Computed properties of Ca3Ag2Zn2P4 (P-3m1)

The starting structure is a calculated one, made by putting other elements into a structure from the Materials Project or the Crystallography Open Database and relaxing it with the learned potential PET-OMat.

Structure relaxed by r2SCAN in the program VASP. Also run on that structure: the hybrid HSE06 (VASP). Relaxed separately: PBEsol (VASP) and the machine-learned potential PET-OMat-S.

Computing times, on virtual CPUs of a shared Intel Xeon server
Method | k-points | One run
r2SCAN (VASP) | 8×8×2 | not given
r2SCAN (GPAW) | 8×8×2 | 31 min on 8 CPUs
PBEsol (VASP) | 8×8×2 | not given
v2-sregTM (VASP) | 8×8×2 | not given
TPSS (VASP) | 8×8×2 | not given
HSE06 (VASP) | 8×8×2 | not given
HSEsol (VASP) | 8×8×2 | not given
PET-OMat-S | n/a | under 1 s on 1 CPU
One run is the wall time to compute the 11-atom cell from scratch, at fixed geometry with those k-points, plus any analysis of its bands, orbitals and charges, which differs between methods. HSE06 (VASP) takes its exact exchange from every second k-point along each axis. HSEsol (VASP) takes its exact exchange from every second k-point along each axis.

The formation energy's elemental references include orthorhombic P. HSE06 tends to make a metal's bands too wide and its moments too large, so a GGA is often nearer to measurement. The density of states is a broadened average over interpolated bands, and can be 20% or more from the value at the Fermi level itself.

Method | Formation energy (eV/atom) | Volume per atom (Å³) | Bulk modulus (GPa) | Density of states within 0.4 eV of E_F (states/eV per atom)
r2SCAN | −0.816 | 20.27 | n/a | 0.07
HSE06 | n/a | n/a | n/a | 0.03
PBEsol | −0.724 | 19.67 | n/a | 0.10
PET-OMat-S | −0.706 | 20.64 | 64 | n/a

It has no band gap in r2SCAN. It has none in HSE06 or HSEsol either.

At 0 K, PET-OMat-S finds no imaginary vibration in a supercell of 44 atoms.

Trigonal, P-3m1 (No. 164), with a = 4.212 Å, c = 14.512 Å
P 2d (1/3, 2/3, 0.3919), 2d (2/3, 1/3, 0.1352)
Ca 1a (0, 0, 0), 2c (0, 0, 0.2725)
Zn 2d (2/3, 1/3, 0.4377)
Ag 2d (1/3, 2/3, 0.1375)